Relaxed structures: In3AlP2Sb2

In In3AlP2Sb2, a fraction x of the P atoms was replaced by N. Every composition used one cell of 8 atoms with 2 of these sites, and the atoms and the lattice relaxed.

In3AlP2Sb2 (Pm), relaxed in BEEF-vdW (VASP):
{"group": "Pm", "cell": {"a": 6.163, "b": 4.357, "c": 8.843, "beta": 90.27}, "sites": [["Al", "1b", 0.5207, 0.5, 0.2309], ["In", "1a", 0.0228, 0, 0.0266], ["In", "1a", 0.9722, 0, 0.4708], ["In", "1b", 0.4741, 0.5, 0.7721], ["P", "1a", 0.7202, 0, 0.2344], ["P", "1b", 0.2629, 0.5, 0.0274], ["Sb", "1a", 0.7631, 0, 0.7581], ["Sb", "1b", 0.264, 0.5, 0.4798]]}

In3AlP2Sb2 (Pm), relaxed in HSE12s (our DFT code):
{"group": "Pm", "cell": {"a": 6.06, "b": 4.297, "c": 8.688, "beta": 90.27}, "sites": [["Al", "1b", 0.5203, 0.5, 0.2317], ["In", "1a", 0.0229, 0, 0.0253], ["In", "1a", 0.9731, 0, 0.4731], ["In", "1b", 0.4748, 0.5, 0.7705], ["P", "1a", 0.7234, 0, 0.2352], ["P", "1b", 0.2616, 0.5, 0.0249], ["Sb", "1a", 0.7615, 0, 0.7584], ["Sb", "1b", 0.2625, 0.5, 0.4807]]}

In3AlPNSb2 (Pm), relaxed in PBEsol (our DFT code):
{"group": "Pm", "cell": {"a": 5.725, "b": 4.069, "c": 8.437, "beta": 90.95}, "sites": [["Al", "1b", 0.4934, 0.5, 0.1983], ["In", "1a", 0.0844, 0, 0.032], ["In", "1a", 0.9419, 0, 0.4687], ["In", "1b", 0.446, 0.5, 0.8032], ["N", "1b", 0.2699, 0.5, 0.0333], ["P", "1a", 0.72, 0, 0.2098], ["Sb", "1a", 0.7724, 0, 0.7717], ["Sb", "1b", 0.2719, 0.5, 0.4829]]}

In3AlPNSb2 (Pm), relaxed in BEEF-vdW (VASP):
{"group": "Pm", "cell": {"a": 5.856, "b": 4.147, "c": 8.617, "beta": 91.0}, "sites": [["Al", "1b", 0.4941, 0.5, 0.198], ["In", "1a", 0.0798, 0, 0.0324], ["In", "1a", 0.9441, 0, 0.4675], ["In", "1b", 0.4478, 0.5, 0.8036], ["N", "1b", 0.2739, 0.5, 0.0354], ["P", "1a", 0.7165, 0, 0.2117], ["Sb", "1a", 0.7721, 0, 0.7703], ["Sb", "1b", 0.2717, 0.5, 0.481]]}

In3AlPNSb2 (Pm), relaxed in HSE06 (our DFT code):
{"group": "Pm", "cell": {"a": 5.718, "b": 4.113, "c": 8.448, "beta": 91.05}, "sites": [["Al", "1b", 0.4923, 0.5, 0.1984], ["In", "1a", 0.0817, 0, 0.031], ["In", "1a", 0.9459, 0, 0.4699], ["In", "1b", 0.45, 0.5, 0.8028], ["N", "1b", 0.2715, 0.5, 0.0321], ["P", "1a", 0.7192, 0, 0.2123], ["Sb", "1a", 0.7699, 0, 0.771], ["Sb", "1b", 0.2695, 0.5, 0.4826]]}

In3AlPNSb2 (Pm), relaxed in HSE12s (our DFT code):
{"group": "Pm", "cell": {"a": 5.711, "b": 4.101, "c": 8.438, "beta": 91.04}, "sites": [["Al", "1b", 0.492, 0.5, 0.1977], ["In", "1a", 0.0826, 0, 0.0312], ["In", "1a", 0.945, 0, 0.4701], ["In", "1b", 0.4492, 0.5, 0.803], ["N", "1b", 0.2717, 0.5, 0.0319], ["P", "1a", 0.7197, 0, 0.2121], ["Sb", "1a", 0.7702, 0, 0.7715], ["Sb", "1b", 0.2695, 0.5, 0.4825]]}

In3AlN2Sb2 (Pm), relaxed in PBEsol (our DFT code):
{"group": "Pm", "cell": {"a": 5.396, "b": 3.29, "c": 9.078, "beta": 91.95}, "sites": [["Al", "1b", 0.5617, 0.5, 0.184], ["In", "1a", 0.057, 0, 0.0735], ["In", "1a", 0.8393, 0, 0.4549], ["In", "1b", 0.3513, 0.5, 0.7956], ["N", "1a", 0.7375, 0, 0.209], ["N", "1b", 0.3027, 0.5, 0.045], ["Sb", "1a", 0.8303, 0, 0.7815], ["Sb", "1b", 0.3204, 0.5, 0.4565]]}

In3AlN2Sb2 (Pm), relaxed in HSE06 (our DFT code):
{"group": "Pm", "cell": {"a": 5.475, "b": 3.212, "c": 9.424, "beta": 91.54}, "sites": [["Al", "1b", 0.5488, 0.5, 0.1848], ["In", "1a", 0.0409, 0, 0.0683], ["In", "1a", 0.8418, 0, 0.4381], ["In", "1b", 0.3653, 0.5, 0.8162], ["N", "1a", 0.7299, 0, 0.2006], ["N", "1b", 0.2918, 0.5, 0.0549], ["Sb", "1a", 0.848, 0, 0.7761], ["Sb", "1b", 0.3334, 0.5, 0.4609]]}

In3AlN2Sb2 (Pm), relaxed in HSE12s (our DFT code):
{"group": "Pm", "cell": {"a": 5.464, "b": 3.205, "c": 9.401, "beta": 91.63}, "sites": [["Al", "1b", 0.5499, 0.5, 0.1839], ["In", "1a", 0.0421, 0, 0.0691], ["In", "1a", 0.8407, 0, 0.4378], ["In", "1b", 0.3645, 0.5, 0.8168], ["N", "1a", 0.7303, 0, 0.2002], ["N", "1b", 0.2918, 0.5, 0.0551], ["Sb", "1a", 0.8476, 0, 0.7766], ["Sb", "1b", 0.3331, 0.5, 0.4606]]}
